Relaxed structures: TaNb3C4

One point defect at a time was put into TaNb3C4: Ta-on-Nb antisite (site 2 of 2); Ta vacancy; Nb interstitial. The perfect cell has 32 atoms. Its lattice was held, and the atoms relaxed.

TaNb3C4 (P-6m2), relaxed in PBE (GPAW):
{"group": "P-6m2", "cell": {"a": 3.702, "c": 8.867}, "sites": [["C", "1e", "2/3", "1/3", 0], ["C", "1f", "2/3", "1/3", 0.5], ["C", "2h", "1/3", "2/3", 0.2494], ["Nb", "1d", "1/3", "2/3", 0.5], ["Nb", "2i", "2/3", "1/3", 0.2505], ["Ta", "1c", "1/3", "2/3", 0]]}

A neutral Ta-on-Nb antisite (site 2 of 2) in TaNb3C4 (P-6m2), 32-atom cell, relaxed in PBE (GPAW):
{"group": "P-6m2", "cell": {"a": 7.403, "c": 8.867}, "sites": [["C", "1e", "2/3", "1/3", 0], ["C", "1f", "2/3", "1/3", 0.5], ["C", "2g", 0, 0, 0.2499], ["C", "3j", 0.166, 0.3319, 0], ["C", "3k", 0.1666, 0.3333, 0.5], ["C", "6n", 0.0001, 0.5001, 0.2507], ["Nb", "2i", "2/3", "1/3", 0.2494], ["Nb", "3j", 0.0003, 0.5001, 0], ["Nb", "6n", 0.1667, 0.3335, 0.2497], ["Ta", "1a", 0, 0, 0], ["Ta", "1b", 0, 0, 0.5], ["Ta", "3k", 0.5, 0.0001, 0.5]]}

A neutral Ta vacancy in TaNb3C4 (P-6m2), 32-atom cell, relaxed in PBE (GPAW):
{"group": "P-6m2", "cell": {"a": 7.403, "c": 8.867}, "sites": [["C", "1e", "2/3", "1/3", 0], ["C", "1f", "2/3", "1/3", 0.5], ["C", "2g", 0, 0, 0.2536], ["C", "3j", 0.1646, 0.3292, 0], ["C", "3k", 0.1755, 0.351, 0.5], ["C", "6n", 0.5007, 0.0014, 0.2513], ["Nb", "1a", 0, 0, 0], ["Nb", "2i", "2/3", "1/3", 0.2499], ["Nb", "3j", 0.0025, 0.5012, 0], ["Nb", "6n", 0.1638, 0.3277, 0.2522], ["Ta", "3k", 0.0026, 0.5013, 0.5]]}

A neutral Nb interstitial in TaNb3C4 (P-6m2), 32-atom cell, relaxed in PBE (GPAW):
{"group": "P3m1", "cell": {"a": 7.403, "c": 8.867}, "sites": [["C", "1a", 0, 0, 0.2145], ["C", "1a", 0, 0, 0.7146], ["C", "1c", "2/3", "1/3", 0.4771], ["C", "1c", "2/3", "1/3", 0.9787], ["C", "3d", 0.0048, 0.5024, 0.2237], ["C", "3d", 0.1659, 0.3318, 0.9661], ["C", "3d", 0.1691, 0.3383, 0.468], ["C", "3d", 0.5008, 0.0016, 0.7271], ["Nb", "1a", 0, 0, 0.4676], ["Nb", "1b", "1/3", "2/3", 0.3468], ["Nb", "1c", "2/3", "1/3", 0.2255], ["Nb", "1c", "2/3", "1/3", 0.7312], ["Nb", "3d", 0.1573, 0.3146, 0.2094], ["Nb", "3d", 0.1673, 0.3345, 0.7196], ["Nb", "3d", 0.5094, 0.0188, 0.4835], ["Ta", "1a", 0, 0, 0.9606], ["Ta", "3d", 0.0009, 0.5005, 0.9725]]}
